Relaxed structures: Na2PbCdCl6

In Na2PbCdCl6, a fraction x of the Na atoms was replaced by Ag. Every composition used one cell of 10 atoms with 2 of these sites, and the atoms and the lattice relaxed.

NaAgPbCdCl6 (R3), relaxed in PBEsol:
{"group": "R3", "cell": {"a": 6.918, "c": 18.52}, "sites": [["Ag", "3a", 0, 0, 0.0007], ["Cd", "3a", 0, 0, 0.6951], ["Cl", "9b", 0.0171, 0.7118, 0.6034], ["Cl", "9b", 0.0274, 0.3399, 0.7632], ["Na", "3a", 0, 0, 0.4952], ["Pb", "3a", 0, 0, 0.1995]]}

Ag2PbCdCl6 (R3), relaxed in PBEsol:
{"group": "R3", "cell": {"a": 6.837, "c": 18.505}, "sites": [["Ag", "3a", 0, 0, 0.5058], ["Ag", "3a", 0, 0, 0.9961], ["Cd", "3a", 0, 0, 0.3052], ["Cl", "9b", 0.0048, 0.3468, 0.5697], ["Cl", "9b", 0.0484, 0.6892, 0.0643], ["Pb", "3a", 0, 0, 0.8006]]}
